Relaxed structures: SiO2

Shear strain was applied to SiO2 between [001] and [100]. The strain is the decrease of the right angle between them, in hundredths of a radian. Only the atoms relaxed in the strained cells.

SiO2 (C2221), relaxed in N12 (VASP):
{"group": "C222_1", "cell": {"a": 5.123, "b": 8.919, "c": 8.418}, "sites": [["O", "4a", 0.0919, 0, 0.5], ["O", "4b", 0, 0.1635, 0.75], ["O", "8c", 0.2154, 0.2311, 0.0215], ["Si", "8c", 0.0394, 0.166, 0.5625]]}

SiO2 (C2221), relaxed in PBEsol+D3 (SIESTA):
{"group": "C222_1", "cell": {"a": 4.655, "b": 8.647, "c": 7.957}, "sites": [["O", "4a", 0.2211, 0.5, 0], ["O", "4b", 0, 0.1385, 0.75], ["O", "8c", 0.1235, 0.2056, 0.0689], ["Si", "8c", 0.1308, 0.1606, 0.5636]]}
